Crystal record: In2Al4PAs5 (P3m1)

The starting structure is that of AlAs (P6_3/mmc), with 1/6 of the As replaced by P and 1/3 of the Al replaced by In in one ordered arrangement.

Structure relaxed by PBEsol in the program VASP. Relaxed separately: the machine-learned potential PET-OMat-S.

Computing times, on virtual CPUs of a shared server
Method | k-points | One run
PBEsol (VASP) | 9×9×2 | 5.4 min on 2 CPUs
PET-OMat-S | n/a | under 1 s on 1 CPU
One run is the wall time to compute the 12-atom cell from scratch, at fixed geometry with those k-points, plus any analysis of its bands, orbitals and charges, which differs between methods.

The density of states is a broadened average over interpolated bands, and can be 20% or more from the value at the Fermi level itself. The formation energy's elemental references include orthorhombic P.

The crystal is trigonal (P3m1). Its primitive cell in POSCAR format:
In2Al4PAs5
1.0
3.2706 1.8883 0
-3.2706 1.8883 0
0 0 18.7364
Al P As In
4 1 5 2
Direct
0.3333 0.6667 0.1842
0.3333 0.6667 0.492
0.3333 0.6667 0.3346
0.3333 0.6667 0.6514
0 0 0.2609
0.6667 0.3333 0.1083
0 0 0.5714
0.6667 0.3333 0.4139
0 0 0.9183
0.6667 0.3333 0.7279
0.3333 0.6667 0.0125
0.3333 0.6667 0.8244

Formation energy (eV/atom): PBEsol gives −0.178, PET-OMat-S gives −0.140
Volume per atom (Å³): PBEsol gives 19.29, PET-OMat-S gives 20.00
Bulk modulus (GPa): PET-OMat-S gives 71
Density of states within 0.4 eV of E_F (states/eV per atom): PBEsol gives 0.30

It has no band gap in PBEsol, and the states at the Fermi level are mainly As p. The tight-binding model GFN1-xTB has no result, as it failed a test of convergence.

At 0 K, PET-OMat-S finds no imaginary vibration in a supercell of 48 atoms.